Relaxed structures: ZrVN2

Biaxial strain was applied to ZrVN2 in the (0001) plane. Positive strain is tensile. Indices refer to the conventional cell of the ordered crystal (P3m1). The atoms and the rest of the lattice relaxed, so that the only stress is the imposed one.

ZrVN2 (P3m1), -1% biaxial strain in the (0001) plane, relaxed in r2SCAN (VASP):
{"group": "P3m1", "cell": {"a": 3.098, "c": 14.859}, "sites": [["N", "1a", 0, 0, 0.0835], ["N", "1a", 0, 0, 0.6023], ["N", "1b", "1/3", "2/3", 0.2376], ["N", "1b", "1/3", "2/3", 0.7534], ["N", "1c", "2/3", "1/3", 0.4197], ["N", "1c", "2/3", "1/3", 0.9052], ["V", "1a", 0, 0, 0.8201], ["V", "1c", "2/3", "1/3", 0.1579], ["V", "1c", "2/3", "1/3", 0.6856], ["Zr", "1a", 0, 0, 0.3281], ["Zr", "1b", "1/3", "2/3", 0.5106], ["Zr", "1b", "1/3", "2/3", 0.996]]}

ZrVN2 (P3m1), -1% biaxial strain in the (0001) plane, relaxed in PBEsol (GPAW):
{"group": "P3m1", "cell": {"a": 3.049, "c": 14.906}, "sites": [["N", "1a", 0, 0, 0.0844], ["N", "1a", 0, 0, 0.6029], ["N", "1b", "1/3", "2/3", 0.2367], ["N", "1b", "1/3", "2/3", 0.753], ["N", "1c", "2/3", "1/3", 0.4191], ["N", "1c", "2/3", "1/3", 0.9038], ["V", "1a", 0, 0, 0.8289], ["V", "1c", "2/3", "1/3", 0.1619], ["V", "1c", "2/3", "1/3", 0.6765], ["Zr", "1a", 0, 0, 0.3269], ["Zr", "1b", "1/3", "2/3", 0.5113], ["Zr", "1b", "1/3", "2/3", 0.9945]]}

ZrVN2 (P3m1), +1% biaxial strain in the (0001) plane, relaxed in r2SCAN (VASP):
{"group": "P3m1", "cell": {"a": 3.161, "c": 14.608}, "sites": [["N", "1a", 0, 0, 0.0823], ["N", "1a", 0, 0, 0.601], ["N", "1b", "1/3", "2/3", 0.2384], ["N", "1b", "1/3", "2/3", 0.7533], ["N", "1c", "2/3", "1/3", 0.4201], ["N", "1c", "2/3", "1/3", 0.9062], ["V", "1a", 0, 0, 0.8175], ["V", "1c", "2/3", "1/3", 0.1584], ["V", "1c", "2/3", "1/3", 0.6883], ["Zr", "1a", 0, 0, 0.3274], ["Zr", "1b", "1/3", "2/3", 0.5116], ["Zr", "1b", "1/3", "2/3", 0.9955]]}

ZrVN2 (P3m1), +1% biaxial strain in the (0001) plane, relaxed in PBEsol (GPAW):
{"group": "P3m1", "cell": {"a": 3.11, "c": 14.608}, "sites": [["N", "1a", 0, 0, 0.0834], ["N", "1a", 0, 0, 0.6026], ["N", "1b", "1/3", "2/3", 0.2376], ["N", "1b", "1/3", "2/3", 0.7533], ["N", "1c", "2/3", "1/3", 0.4194], ["N", "1c", "2/3", "1/3", 0.9049], ["V", "1a", 0, 0, 0.8224], ["V", "1c", "2/3", "1/3", 0.159], ["V", "1c", "2/3", "1/3", 0.6832], ["Zr", "1a", 0, 0, 0.3277], ["Zr", "1b", "1/3", "2/3", 0.5108], ["Zr", "1b", "1/3", "2/3", 0.9958]]}

ZrVN2 (P3m1), +2% biaxial strain in the (0001) plane, relaxed in r2SCAN (VASP):
{"group": "P3m1", "cell": {"a": 3.192, "c": 14.482}, "sites": [["N", "1a", 0, 0, 0.0817], ["N", "1a", 0, 0, 0.6002], ["N", "1b", "1/3", "2/3", 0.2388], ["N", "1b", "1/3", "2/3", 0.7533], ["N", "1c", "2/3", "1/3", 0.4203], ["N", "1c", "2/3", "1/3", 0.9067], ["V", "1a", 0, 0, 0.8165], ["V", "1c", "2/3", "1/3", 0.1594], ["V", "1c", "2/3", "1/3", 0.689], ["Zr", "1a", 0, 0, 0.3264], ["Zr", "1b", "1/3", "2/3", 0.5124], ["Zr", "1b", "1/3", "2/3", 0.9953]]}

ZrVN2 (P3m1), +2% biaxial strain in the (0001) plane, relaxed in PBEsol (GPAW):
{"group": "P3m1", "cell": {"a": 3.141, "c": 14.473}, "sites": [["N", "1a", 0, 0, 0.083], ["N", "1a", 0, 0, 0.602], ["N", "1b", "1/3", "2/3", 0.238], ["N", "1b", "1/3", "2/3", 0.7533], ["N", "1c", "2/3", "1/3", 0.4197], ["N", "1c", "2/3", "1/3", 0.9054], ["V", "1a", 0, 0, 0.8206], ["V", "1c", "2/3", "1/3", 0.1586], ["V", "1c", "2/3", "1/3", 0.685], ["Zr", "1a", 0, 0, 0.3276], ["Zr", "1b", "1/3", "2/3", 0.511], ["Zr", "1b", "1/3", "2/3", 0.9957]]}

ZrVN2 (P3m1), +2% biaxial strain in the (0001) plane, other dimensions held, relaxed in r2SCAN (VASP):
{"group": "P3m1", "cell": {"a": 3.192, "c": 14.732}, "sites": [["N", "1a", 0, 0, 0.0819], ["N", "1a", 0, 0, 0.5997], ["N", "1b", "1/3", "2/3", 0.2391], ["N", "1b", "1/3", "2/3", 0.7532], ["N", "1c", "2/3", "1/3", 0.4201], ["N", "1c", "2/3", "1/3", 0.9072], ["V", "1a", 0, 0, 0.8166], ["V", "1c", "2/3", "1/3", 0.1588], ["V", "1c", "2/3", "1/3", 0.6892], ["Zr", "1a", 0, 0, 0.327], ["Zr", "1b", "1/3", "2/3", 0.5117], ["Zr", "1b", "1/3", "2/3", 0.9956]]}

ZrVN2 (P3m1), +2% biaxial strain in the (0001) plane, other dimensions held, relaxed in PBEsol (GPAW):
{"group": "P3m1", "cell": {"a": 3.141, "c": 14.773}, "sites": [["N", "1a", 0, 0, 0.0831], ["N", "1a", 0, 0, 0.6016], ["N", "1b", "1/3", "2/3", 0.2383], ["N", "1b", "1/3", "2/3", 0.7533], ["N", "1c", "2/3", "1/3", 0.4195], ["N", "1c", "2/3", "1/3", 0.9059], ["V", "1a", 0, 0, 0.8207], ["V", "1c", "2/3", "1/3", 0.1583], ["V", "1c", "2/3", "1/3", 0.6847], ["Zr", "1a", 0, 0, 0.328], ["Zr", "1b", "1/3", "2/3", 0.5104], ["Zr", "1b", "1/3", "2/3", 0.9962]]}
